Relaxed structures: AgCl

The crystal structure of AgCl was changed from rocksalt to CsCl type, wurtzite or P21/m. The composition was held, and the atoms and the lattice relaxed within each structure's symmetry.

AgCl (Pm-3m), unstable to distortion according to a learned potential, relaxed in PBE (VASP):
{"group": "Pm-3m", "cell": {"a": 3.428}, "sites": [["Ag", "1a", 0, 0, 0], ["Cl", "1b", 0.5, 0.5, 0.5]]}

AgCl (P63mc), relaxed in PBE (VASP):
{"group": "P6_3mc", "cell": {"a": 4.3, "c": 6.924}, "sites": [["Ag", "2b", "1/3", "2/3", 0.9979], ["Cl", "2b", "1/3", "2/3", 0.3781]]}
